Relaxed structures: NbWS4

In NbWS4, every S atom was replaced by Se or Te. Each began in the structure of NbWS4, and the atoms and the lattice relaxed within its symmetry.

NbWS4 (Cm), relaxed in r2SCAN+rVV10 (VASP):
{"group": "Cm", "cell": {"a": 12.292, "b": 3.26, "c": 5.66, "beta": 98.92}, "sites": [["Nb", "2a", 0.4991, 0, 0.494], ["S", "2a", 0.1246, 0.5, 0.8805], ["S", "2a", 0.1279, 0, 0.3716], ["S", "2a", 0.37, 0.5, 0.2846], ["S", "2a", 0.3732, 0, 0.7959], ["W", "2a", 0.4991, 0.5, 0.0048]]}

NbWSe4 (Cm), relaxed in r2SCAN+rVV10 (VASP):
{"group": "Cm", "cell": {"a": 13.007, "b": 3.39, "c": 5.87, "beta": 98.79}, "sites": [["Nb", "2a", 0.4991, 0, 0.4891], ["Se", "2a", 0.1251, 0.5, 0.8792], ["Se", "2a", 0.1311, 0, 0.3742], ["Se", "2a", 0.3669, 0.5, 0.2848], ["Se", "2a", 0.3728, 0, 0.7939], ["W", "2a", 0.499, 0.5, 0.0101]]}

NbWTe4 (Cm), relaxed in r2SCAN+rVV10 (VASP):
{"group": "Cm", "cell": {"a": 14.029, "b": 3.632, "c": 6.272, "beta": 98.7}, "sites": [["Nb", "2a", 0.4991, 0, 0.4831], ["Te", "2a", 0.1241, 0.5, 0.8781], ["Te", "2a", 0.1336, 0, 0.3759], ["Te", "2a", 0.3642, 0.5, 0.2845], ["Te", "2a", 0.3738, 0, 0.7939], ["W", "2a", 0.4991, 0.5, 0.0158]]}

NbWSe4 (Cm), held on the lattice of NbWS4, relaxed in r2SCAN+rVV10 (VASP):
{"group": "Cm", "cell": {"a": 12.293, "b": 3.26, "c": 5.66, "beta": 98.92}, "sites": [["Nb", "2a", 0.0008, 0.5, 0.5095], ["Se", "2a", 0.1368, 0.5, 0.2101], ["Se", "2a", 0.1426, 0, 0.7173], ["Se", "2a", 0.3596, 0.5, 0.6219], ["Se", "2a", 0.3655, 0, 0.119], ["W", "2a", 0.0008, 0, 0.9908]]}

NbWSe4 (Cm), held on the lattice of NbWS4, relaxed in rev-vdW-DF2 (VASP):
{"group": "Cm", "cell": {"a": 12.175, "b": 3.251, "c": 5.644, "beta": 98.99}, "sites": [["Nb", "2a", 0.4992, 0, 0.4934], ["Se", "2a", 0.138, 0.5, 0.8821], ["Se", "2a", 0.1424, 0, 0.3789], ["Se", "2a", 0.3554, 0.5, 0.2822], ["Se", "2a", 0.3598, 0, 0.7886], ["W", "2a", 0.4992, 0.5, 0.0062]]}
